Relaxed structures: IrRh5

The outermost plane of Rh on both faces of a (100) film of IrRh5 was replaced by Co, Cu or Pt. The film has 12 atoms in its cell. They relaxed, at the in-plane lattice that an earlier step gave it.

A (100) film of IrRh5, about 13 Å thick ({111} on the underlying cubic axes), relaxed in PBE:
12
Lattice="2.7124 0 0 0 4.6977 0 0 0 24.0856" pbc="T T F"
Rh 1.356 3.909 6.548
Rh 0 1.573 6.562
Rh 0 0.001 8.737
Ir 1.356 2.35 8.721
Rh 1.356 0.789 10.933
Rh 0 3.131 10.916
Rh 0 1.564 13.153
Rh 1.356 3.92 13.17
Rh 1.356 2.352 15.349
Ir 0 0.003 15.365
Rh 1.356 0.78 17.524
Rh 0 3.141 17.538

A (100) film of IrRh5, about 13 Å thick ({111} on the underlying cubic axes), with Co for the outermost Rh, spin-polarized, relaxed in PBE:
12
Lattice="2.7124 0 0 0 4.6977 0 0 0 23.9908" pbc="T T F"
Co 0 1.578 6.641
Co 1.356 3.908 6.632
Ir 1.356 2.352 8.649
Rh 0 4.695 8.64
Rh 1.356 0.788 10.898
Rh 0 3.13 10.885
Rh 0 1.565 13.093
Rh 1.356 3.921 13.106
Ir 0 0.002 15.342
Rh 1.356 2.356 15.351
Co 1.356 0.776 17.35
Co 0 3.143 17.359

A (100) film of IrRh5, about 13 Å thick ({111} on the underlying cubic axes), with Cu for the outermost Rh, relaxed in PBE:
12
Lattice="2.7124 0 0 0 4.6977 0 0 0 23.9908" pbc="T T F"
Cu 0 1.575 6.587
Cu 1.356 3.912 6.569
Rh 0 0.001 8.685
Ir 1.356 2.355 8.707
Rh 1.356 0.787 10.895
Rh 0 3.13 10.881
Rh 0 1.566 13.096
Rh 1.356 3.921 13.11
Rh 1.356 2.353 15.306
Ir 0 4.696 15.284
Cu 1.356 0.778 17.403
Cu 0 3.139 17.421

A (100) film of IrRh5, about 13 Å thick ({111} on the underlying cubic axes), with Pt for the outermost Rh, relaxed in PBE:
12
Lattice="2.7124 0 0 0 4.6977 0 0 0 23.9908" pbc="T T F"
Pt 0 1.561 6.405
Pt 1.356 3.907 6.387
Rh 0 0.003 8.719
Ir 1.356 2.353 8.718
Rh 1.356 0.793 10.888
Rh 0 3.131 10.872
Rh 0 1.56 13.103
Rh 1.356 3.92 13.119
Ir 0 0 15.273
Rh 1.356 2.35 15.272
Pt 1.356 0.793 17.586
Pt 0 3.144 17.604
